Relaxed structures: Sc4BiAs2

In Sc4BiAs2, one Bi atom in 4 was replaced by Sn, Sb or Pb. All runs used one cell of 28 atoms, in which the atoms and the lattice relaxed.

Sc4BiAs2 (P21/m), relaxed in HSE03:
{"group": "P2_1/m", "cell": {"a": 3.95, "b": 12.892, "c": 6.638, "beta": 107.29}, "sites": [["As", "4f", 0.3667, 0.0555, 0.7332], ["Bi", "2e", 0.1059, 0.25, 0.2113], ["Sc", "2a", 0, 0, 0], ["Sc", "2e", 0.4291, 0.25, 0.8572], ["Sc", "4f", 0.2608, 0.6211, 0.522]]}

Sc4BiAs2 (P21/m), relaxed in HSE06:
{"group": "P2_1/m", "cell": {"a": 3.943, "b": 12.884, "c": 6.638, "beta": 107.26}, "sites": [["As", "4f", 0.3667, 0.0552, 0.7332], ["Bi", "2e", 0.1055, 0.25, 0.2105], ["Sc", "2a", 0, 0, 0], ["Sc", "2e", 0.4284, 0.25, 0.8561], ["Sc", "4f", 0.2609, 0.6215, 0.522]]}

Sn substituting for Bi in Sc4BiAs2 (P21/m), 1 in 4, relaxed in r2SCAN:
28
Lattice="-1.9828 6.2961 0 7.9278 -0.0011 0 -3.9639 0.0006 -12.9233" pbc="T T T"
Sc -1.978 6.289 -12.901
Sc 3.959 0.053 -12.748
As -3.964 4.616 -12.198
As -0.003 4.599 -12.176
Sc -2.004 2.982 -11.35
Sc 2.001 2.978 -11.35
Bi -0.007 1.332 -9.692
Sn 3.969 1.383 -9.692
Sc -4.019 5.435 -9.692
Sc 0.052 5.479 -9.692
Sc -2.004 2.982 -8.035
Sc 2.001 2.978 -8.035
As -0.003 4.599 -7.209
As 3.964 4.615 -7.187
Sc 3.959 0.053 -6.637
Sc -1.978 6.289 -6.484
As -1.984 1.673 -5.739
As 1.984 1.674 -5.734
Sc 0.002 3.292 -4.919
Sc 3.963 3.29 -4.91
Bi -1.981 4.941 -3.257
Sc 1.984 0.868 -3.229
Sc 5.948 0.868 -3.232
Bi 1.983 4.94 -3.205
Sc -0.001 3.291 -1.552
Sc 3.966 3.292 -1.542
As 1.98 1.672 -0.723
As 5.948 1.673 -0.727

Sn substituting for Bi in Sc4BiAs2 (P21/m), 1 in 4, relaxed in PBEsol:
28
Lattice="-1.9703 6.1902 0 7.8812 0 0 -3.9406 0 -12.7927" pbc="T T T"
Sc -1.969 6.189 -12.757
Sc 3.939 0.036 -12.667
As -3.938 4.531 -12.064
As -0.004 4.527 -12.042
Sc -1.979 2.926 -11.247
Sc 1.977 2.925 -11.242
Bi -0.012 1.294 -9.595
Sn 3.952 1.412 -9.595
Sc -4.035 5.362 -9.595
Sc 0.097 5.425 -9.595
Sc -1.979 2.926 -7.942
Sc 1.977 2.925 -7.947
As -0.004 4.527 -7.147
As 3.943 4.531 -7.125
Sc 3.939 0.036 -6.522
Sc -1.969 6.189 -6.432
As -1.97 1.645 -5.672
As 1.971 1.644 -5.671
Sc 0.004 3.243 -4.879
Sc 3.938 3.238 -4.869
Sc 1.971 0.836 -3.198
Sc 5.911 0.836 -3.198
Bi -1.97 4.845 -3.21
Bi 1.971 4.845 -3.186
Sc -0.003 3.238 -1.527
Sc 3.944 3.243 -1.517
As 1.97 1.645 -0.725
As 5.911 1.644 -0.726

Sn substituting for Bi in Sc4BiAs2 (P21/m), 1 in 4, relaxed in HSE03:
28
Lattice="-1.9798 6.2885 0 7.9138 -0.0017 0 -3.9569 0.0009 -12.9301" pbc="T T T"
Sc -1.975 6.28 -12.909
Sc 3.952 0.055 -12.746
As -3.958 4.609 -12.212
As -0.003 4.592 -12.191
Sc -2.001 2.978 -11.345
Sc 1.996 2.971 -11.347
Bi -0.007 1.321 -9.698
Sn 3.961 1.369 -9.698
Sc -4.007 5.402 -9.698
Sc 0.044 5.444 -9.698
Sc -2.001 2.978 -8.05
Sc 1.996 2.971 -8.048
As -0.003 4.592 -7.204
As 3.955 4.607 -7.183
Sc 3.952 0.055 -6.649
Sc -1.975 6.28 -6.486
As -1.98 1.672 -5.75
As 1.981 1.672 -5.744
Sc 0.003 3.29 -4.912
Sc 3.956 3.287 -4.903
Bi -1.978 4.948 -3.259
Sc 1.981 0.894 -3.23
Sc 5.938 0.893 -3.235
Bi 1.979 4.947 -3.206
Sc -0.001 3.288 -1.562
Sc 3.959 3.289 -1.553
As 1.977 1.671 -0.715
As 5.938 1.671 -0.721

Sn substituting for Bi in Sc4BiAs2 (P21/m), 1 in 4, relaxed in HSE06:
28
Lattice="-1.9765 6.2914 0 7.9003 -0.0018 0 -3.9502 0.0009 -12.9212" pbc="T T T"
Sc -1.972 6.281 -12.906
Sc 3.945 0.056 -12.733
As -3.952 4.612 -12.208
As -0.003 4.594 -12.187
Sc -1.999 2.981 -11.331
Sc 1.994 2.972 -11.335
Bi -0.006 1.322 -9.691
Sn 3.952 1.357 -9.691
Sc -3.99 5.397 -9.691
Sc 0.033 5.436 -9.691
Sc -1.999 2.981 -8.051
Sc 1.994 2.972 -8.047
As -0.003 4.594 -7.195
As 3.948 4.61 -7.174
Sc 3.945 0.056 -6.649
Sc -1.972 6.281 -6.476
As -1.977 1.673 -5.75
As 1.978 1.674 -5.742
Sc 0.002 3.291 -4.903
Sc 3.95 3.289 -4.894
Bi -1.974 4.955 -3.259
Sc 1.978 0.901 -3.227
Sc 5.928 0.9 -3.233
Bi 1.976 4.954 -3.201
Sc 0 3.29 -1.567
Sc 3.952 3.29 -1.557
As 1.973 1.672 -0.711
As 5.928 1.673 -0.718

Sb substituting for Bi in Sc4BiAs2 (P21/m), 1 in 4, relaxed in r2SCAN:
28
Lattice="-1.9773 6.3259 0 7.9069 -0.0008 0 -3.9534 0.0004 -12.8757" pbc="T T T"
Sc -1.972 6.324 -12.855
Sc 3.949 0.018 -12.813
As -3.954 4.641 -12.142
As -0.002 4.624 -12.136
Sc -1.997 3.006 -11.314
Sc 1.995 3.007 -11.312
Bi 0.001 1.341 -9.657
Sb 3.951 1.365 -9.657
Sc -4.006 5.491 -9.657
Sc 0.049 5.478 -9.657
Sc -1.997 3.006 -8
Sc 1.995 3.007 -8.001
As -0.002 4.624 -7.177
As 3.953 4.641 -7.172
Sc 3.949 0.018 -6.5
Sc -1.972 6.324 -6.458
As -1.977 1.684 -5.719
As 1.977 1.685 -5.716
Sc 0.001 3.305 -4.896
Sc 3.953 3.305 -4.895
Sc 1.978 0.871 -3.218
Sc 5.931 0.87 -3.22
Bi -1.977 4.972 -3.225
Bi 1.977 4.971 -3.213
Sc -0.001 3.305 -1.543
Sc 3.955 3.305 -1.542
As 1.977 1.684 -0.719
As 5.93 1.685 -0.721

Sb substituting for Bi in Sc4BiAs2 (P21/m), 1 in 4, relaxed in PBEsol:
28
Lattice="-1.9635 6.2267 0 7.8524 -0.0005 0 -3.9262 0.0003 -12.7443" pbc="T T T"
Sc 3.921 0.012 -12.692
Sc -1.958 6.223 -12.725
As -0.002 4.549 -12.001
As -3.925 4.568 -12.007
Sc -1.982 2.952 -11.206
Sc 1.981 2.955 -11.203
Bi 0 1.328 -9.558
Sb 3.925 1.371 -9.558
Sc -3.992 5.436 -9.558
Sc 0.064 5.426 -9.558
Sc -1.982 2.952 -7.911
Sc 1.981 2.955 -7.913
As -0.002 4.549 -7.116
As 3.927 4.567 -7.109
Sc 3.921 0.012 -6.424
Sc -1.958 6.223 -6.391
As -1.963 1.656 -5.655
As 1.963 1.657 -5.652
Sc 0.001 3.256 -4.857
Sc 3.926 3.257 -4.857
Sc 1.964 0.841 -3.185
Sc 5.89 0.841 -3.187
Bi -1.963 4.879 -3.189
Bi 1.963 4.879 -3.183
Sc -0.001 3.257 -1.515
Sc 3.927 3.256 -1.515
As 1.963 1.656 -0.717
As 5.889 1.657 -0.72

Sb substituting for Bi in Sc4BiAs2 (P21/m), 1 in 4, relaxed in HSE03:
28
Lattice="-1.9725 6.3236 0 7.8863 -0.0012 0 -3.9431 0.0006 -12.8759" pbc="T T T"
Sc -1.967 6.323 -12.853
Sc 3.938 0.021 -12.808
As -3.944 4.639 -12.151
As -0.001 4.621 -12.145
Sc -1.993 3.006 -11.303
Sc 1.99 3.004 -11.303
Bi 0 1.328 -9.657
Sb 3.94 1.35 -9.657
Sc 0.048 5.446 -9.657
Sc -3.996 5.461 -9.657
Sc -1.993 3.006 -8.01
Sc 1.99 3.004 -8.011
As -0.001 4.621 -7.168
As 3.942 4.638 -7.163
Sc 3.938 0.021 -6.506
Sc -1.967 6.323 -6.461
As -1.971 1.684 -5.728
As 1.972 1.685 -5.724
Sc 0.001 3.305 -4.884
Sc 3.943 3.304 -4.884
Sc 1.973 0.896 -3.217
Sc 5.916 0.896 -3.22
Bi -1.971 4.984 -3.225
Bi 1.972 4.984 -3.212
Sc 0 3.304 -1.554
Sc 3.944 3.304 -1.554
As 1.972 1.683 -0.71
As 5.915 1.684 -0.714

Sb substituting for Bi in Sc4BiAs2 (P21/m), 1 in 4, relaxed in HSE06:
28
Lattice="-1.9691 6.3257 0 7.8731 -0.001 0 -3.9365 0.0005 -12.8671" pbc="T T T"
Sc 3.931 0.022 -12.797
Sc -1.963 6.324 -12.847
As -3.938 4.64 -12.146
As -0.001 4.622 -12.14
Sc -1.99 3.008 -11.291
Sc 1.988 3.005 -11.291
Bi 0.001 1.326 -9.65
Sb 3.933 1.342 -9.65
Sc 0.042 5.439 -9.65
Sc -3.982 5.455 -9.65
Sc -1.99 3.008 -8.01
Sc 1.988 3.005 -8.01
As -0.001 4.622 -7.16
As 3.935 4.639 -7.155
Sc 3.931 0.022 -6.504
Sc -1.963 6.324 -6.454
As -1.968 1.685 -5.727
As 1.968 1.686 -5.723
Sc 0.001 3.306 -4.876
Sc 3.937 3.305 -4.876
Sc 1.969 0.903 -3.215
Sc 5.906 0.903 -3.218
Bi -1.968 4.991 -3.224
Bi 1.969 4.99 -3.21
Sc 0 3.305 -1.558
Sc 3.937 3.306 -1.558
As 1.969 1.684 -0.706
As 5.905 1.686 -0.711

Pb substituting for Bi in Sc4BiAs2 (P21/m), 1 in 4, relaxed in r2SCAN:
28
Lattice="-1.9849 6.3039 0 7.9352 -0.0013 0 -3.9676 0.0007 -12.9263" pbc="T T T"
Sc -1.983 6.299 -12.913
Sc 3.966 0.031 -12.815
As -3.967 4.619 -12.205
As -0.004 4.613 -12.187
Sc -1.994 2.994 -11.359
Sc 1.991 2.991 -11.359
Bi -0.008 1.334 -9.695
Pb 3.973 1.382 -9.695
Sc -4.008 5.428 -9.695
Sc 0.036 5.475 -9.695
Sc -1.994 2.994 -8.03
Sc 1.991 2.991 -8.031
As -0.004 4.613 -7.203
As 3.968 4.618 -7.184
Sc 3.966 0.031 -6.574
Sc -1.983 6.299 -6.476
As -1.985 1.678 -5.738
As 1.985 1.678 -5.735
Sc 0.002 3.296 -4.916
Sc 3.967 3.293 -4.907
Sc 1.985 0.873 -3.231
Sc 5.953 0.872 -3.232
Bi -1.983 4.951 -3.247
Bi 1.984 4.95 -3.216
Sc -0.001 3.294 -1.556
Sc 3.969 3.295 -1.547
As 1.983 1.677 -0.725
As 5.953 1.677 -0.728

Pb substituting for Bi in Sc4BiAs2 (P21/m), 1 in 4, relaxed in PBEsol:
28
Lattice="-1.9719 6.1994 0 7.8861 -0.0004 0 -3.9431 0.0002 -12.8023" pbc="T T T"
Sc -0.002 0 -12.781
Sc 3.945 0.012 -12.746
As -3.94 4.535 -12.078
As -0.004 4.544 -12.062
Sc -1.966 2.941 -11.265
Sc 1.964 2.94 -11.26
Bi -0.012 1.295 -9.602
Pb 3.954 1.411 -9.602
Sc -4.019 5.349 -9.602
Sc 0.076 5.417 -9.602
Sc -1.966 2.941 -7.939
Sc 1.964 2.94 -7.943
As -0.004 4.544 -7.142
As 3.946 4.535 -7.125
Sc 3.945 0.012 -6.458
Sc -0.002 0 -6.422
As 1.971 1.648 -5.673
As -1.971 1.651 -5.674
Sc 0.003 3.246 -4.879
Sc 3.941 3.242 -4.869
Sc 1.972 0.844 -3.201
Sc 5.915 0.844 -3.2
Bi -1.971 4.857 -3.205
Bi 1.972 4.856 -3.196
Sc -0.002 3.242 -1.532
Sc 3.946 3.246 -1.522
As 5.914 1.648 -0.728
As 1.972 1.651 -0.727

Pb substituting for Bi in Sc4BiAs2 (P21/m), 1 in 4, relaxed in HSE03:
28
Lattice="-1.9826 6.2951 0 7.9244 -0.0019 0 -3.9622 0.0009 -12.9309" pbc="T T T"
Sc -1.981 6.288 -12.92
Sc 3.96 0.033 -12.811
As -3.963 4.612 -12.218
As -0.003 4.605 -12.2
Sc -1.992 2.991 -11.352
Sc 1.988 2.984 -11.354
Bi -0.008 1.326 -9.698
Pb 3.967 1.363 -9.698
Sc -3.991 5.394 -9.698
Sc 0.022 5.441 -9.698
Sc -1.992 2.991 -8.044
Sc 1.988 2.984 -8.043
As -0.003 4.605 -7.196
As 3.961 4.61 -7.179
Sc 3.96 0.033 -6.585
Sc -1.981 6.288 -6.476
As -1.982 1.676 -5.749
As 1.983 1.676 -5.744
Sc 0.001 3.292 -4.909
Sc 3.962 3.289 -4.899
Sc 1.984 0.899 -3.232
Sc 5.946 0.898 -3.234
Bi -1.98 4.957 -3.249
Bi 1.982 4.956 -3.216
Sc 0 3.29 -1.566
Sc 3.964 3.291 -1.557
As 1.98 1.675 -0.717
As 5.945 1.675 -0.721

Pb substituting for Bi in Sc4BiAs2 (P21/m), 1 in 4, relaxed in HSE06:
28
Lattice="-1.9784 6.3009 0 7.9076 -0.0019 0 -3.9538 0.001 -12.9237" pbc="T T T"
Sc -1.976 6.292 -12.918
Sc 3.952 0.035 -12.798
As -3.955 4.617 -12.215
As -0.003 4.609 -12.197
Sc -1.989 2.994 -11.34
Sc 1.985 2.986 -11.344
Bi -0.006 1.324 -9.693
Pb 3.957 1.354 -9.693
Sc -3.978 5.391 -9.693
Sc 0.016 5.434 -9.693
Sc -1.989 2.994 -8.046
Sc 1.985 2.986 -8.042
As -0.003 4.609 -7.188
As 3.953 4.615 -7.171
Sc 3.952 0.035 -6.587
Sc -1.976 6.292 -6.467
As -1.978 1.679 -5.748
As 1.979 1.678 -5.743
Sc 0.001 3.295 -4.901
Sc 3.954 3.293 -4.892
Sc 1.98 0.906 -3.229
Sc 5.933 0.905 -3.233
Bi -1.976 4.966 -3.249
Bi 1.978 4.965 -3.212
Sc 0 3.294 -1.57
Sc 3.955 3.294 -1.561
As 1.976 1.678 -0.714
As 5.933 1.678 -0.719
